Relaxed structures: K2TlBr3

Films of K2TlBr3 with (001) faces were cut to different thicknesses. Each has the bulk's composition, and bare surfaces. Indices refer to the conventional cell of the ordered crystal (Immm). On the cubic axes of the simpler crystal in which K and Tl aren't told apart, (001) is of the type {110}. The in-plane lattice was held at the bulk's, and all atoms relaxed.

K2TlBr3 (Immm), relaxed in HSE06 (VASP):
{"group": "Immm", "cell": {"a": 4.736, "b": 6.691, "c": 14.234}, "sites": [["Br", "2d", 0, 0.5, 0], ["Br", "4j", 0, 0.5, 0.3303], ["K", "4i", 0, 0, 0.3344], ["Tl", "2a", 0, 0, 0]]}

The (001) surface of K2TlBr3 (Immm), 7.0 Å film, relaxed in HSE06 (VASP):
6
Lattice="6.6908 0 0 0 4.7356 0 0 0 17.688" pbc="T T F"
Br 3.345 0 6.471
K 0 0 6.62
Br 0 2.368 8.844
Tl 3.345 2.368 8.844
K 0 0 11.068
Br 3.345 0 11.217

The (001) surface of K2TlBr3 (Immm), 7.0 Å film, relaxed in PBEsol (VASP):
6
Lattice="6.5462 0 0 0 4.6358 0 0 0 17.688" pbc="T T F"
Br 3.273 0 6.522
K 0 0 6.65
Br 0 2.318 8.844
Tl 3.273 2.318 8.844
K 0 0 11.038
Br 3.273 0 11.166

The (001) surface of K2TlBr3 (Immm), 7.0 Å film, relaxed in r2SCAN (VASP):
6
Lattice="6.6294 0 0 0 4.683 0 0 0 17.688" pbc="T T F"
Br 3.315 0 6.476
K 0 0 6.614
Br 0 2.341 8.844
Tl 3.315 2.341 8.844
K 0 0 11.074
Br 3.315 0 11.212

The (001) surface of K2TlBr3 (Immm), 13.9 Å film, relaxed in HSE06 (VASP):
12
Lattice="6.6908 0 0 0 4.7356 0 0 0 24.656" pbc="T T F"
Br 3.345 0 6.388
K 0 0 6.58
Br 0 2.368 8.732
Tl 3.345 2.368 8.662
K 0 0 11.181
Br 3.345 0 11.186
Br 0 2.368 13.47
K 3.345 2.368 13.475
Br 3.345 0 15.924
Tl 0 0 15.994
K 3.345 2.368 18.076
Br 0 2.368 18.268

The (001) surface of K2TlBr3 (Immm), 13.9 Å film, relaxed in PBEsol (VASP):
12
Lattice="6.5462 0 0 0 4.6358 0 0 0 24.656" pbc="T T F"
Br 3.273 0 6.502
K 0 0 6.684
Tl 3.273 2.318 8.74
Br 0 2.318 8.821
K 0 0 11.202
Br 3.273 0 11.176
Br 0 2.318 13.48
K 3.273 2.318 13.454
Br 3.273 0 15.835
Tl 0 0 15.916
K 3.273 2.318 17.972
Br 0 2.318 18.154

The (001) surface of K2TlBr3 (Immm), 13.9 Å film, relaxed in r2SCAN (VASP):
12
Lattice="6.6294 0 0 0 4.683 0 0 0 24.656" pbc="T T F"
Br 3.315 0 6.419
K 0 0 6.594
Tl 3.315 2.341 8.707
Br 0 2.341 8.767
K 0 0 11.173
Br 3.315 0 11.195
Br 0 2.341 13.461
K 3.315 2.341 13.484
Tl 0 0 15.949
Br 3.315 0 15.889
K 3.315 2.341 18.062
Br 0 2.341 18.237

The (001) surface of K2TlBr3 (Immm), 20.9 Å film, relaxed in HSE06 (VASP):
18
Lattice="6.6908 0 0 0 4.7356 0 0 0 31.6241" pbc="T T F"
Br 3.345 0 6.326
K 0 0 6.509
Tl 3.345 2.368 8.602
Br 0 2.368 8.661
K 0 0 11.093
Br 3.345 0 11.121
Br 0 2.368 13.4
K 3.345 2.368 13.444
Tl 0 0 15.812
Br 3.345 0 15.812
Br 0 2.368 18.224
K 3.345 2.368 18.18
K 0 0 20.531
Br 3.345 0 20.503
Br 0 2.368 22.963
Tl 3.345 2.368 23.022
K 0 0 25.115
Br 3.345 0 25.298

The (001) surface of K2TlBr3 (Immm), 20.9 Å film, relaxed in PBEsol (VASP):
18
Lattice="6.5462 0 0 0 4.6358 0 0 0 31.6241" pbc="T T F"
Br 3.273 0 6.506
K 0 0 6.675
Br 0 2.318 8.814
Tl 3.273 2.318 8.75
K 0 0 11.179
Br 3.273 0 11.184
Br 0 2.318 13.469
K 3.273 2.318 13.492
Tl 0 0 15.812
Br 3.273 0 15.812
K 3.273 2.318 18.132
Br 0 2.318 18.155
K 0 0 20.445
Br 3.273 0 20.44
Br 0 2.318 22.811
Tl 3.273 2.318 22.874
K 0 0 24.949
Br 3.273 0 25.118

The (001) surface of K2TlBr3 (Immm), 20.9 Å film, relaxed in r2SCAN (VASP):
18
Lattice="6.6294 0 0 0 4.683 0 0 0 31.6241" pbc="T T F"
Br 3.315 0 6.372
K 0 0 6.538
Br 0 2.341 8.712
Tl 3.315 2.341 8.665
K 0 0 11.107
Br 3.315 0 11.15
Br 0 2.341 13.41
K 3.315 2.341 13.466
Tl 0 0 15.812
Br 3.315 0 15.812
Br 0 2.341 18.214
K 3.315 2.341 18.158
K 0 0 20.517
Br 3.315 0 20.474
Br 0 2.341 22.912
Tl 3.315 2.341 22.959
K 0 0 25.086
Br 3.315 0 25.252
